Relaxed structures: SrTiO3

Shear strain was applied to SrTiO3 between [110] and [001]. The strain is the decrease of the right angle between them, in hundredths of a radian. Only the atoms relaxed in the strained cells.

SrTiO3 (I4/mcm), +1.5% shear strain between [110] and [001], relaxed in PBEsol (VASP):
{"group": "C2/m", "cell": {"a": 7.773, "b": 7.772, "c": 5.47, "beta": 134.41}, "sites": [["O", "4g", 0, 0.2716, 0], ["O", "4h", 0, 0.2596, 0.5], ["O", "4i", 0.219, 0, 0.9809], ["Sr", "4i", 0.2499, 0, 0.5001], ["Ti", "4e", 0.25, 0.25, 0]]}

SrTiO3 (I4/mcm), +3% shear strain between [110] and [001], relaxed in PBEsol (VASP):
{"group": "C2/m", "cell": {"a": 7.773, "b": 7.772, "c": 5.429, "beta": 133.98}, "sites": [["O", "4g", 0, 0.2705, 0], ["O", "4h", 0, 0.2648, 0.5], ["O", "4i", 0.2149, 0, 0.9705], ["Sr", "4i", 0.2495, 0, 0.4997], ["Ti", "4e", 0.25, 0.25, 0]]}

SrTiO3 (I4/mcm), +4.5% shear strain between [110] and [001], relaxed in PBEsol (VASP):
{"group": "C2/m", "cell": {"a": 7.774, "b": 7.772, "c": 5.387, "beta": 133.54}, "sites": [["O", "4g", 0, 0.2706, 0], ["O", "4h", 0, 0.2663, 0.5], ["O", "4i", 0.213, 0, 0.9671], ["Sr", "4i", 0.2488, 0, 0.4991], ["Ti", "4e", 0.25, 0.25, 0]]}
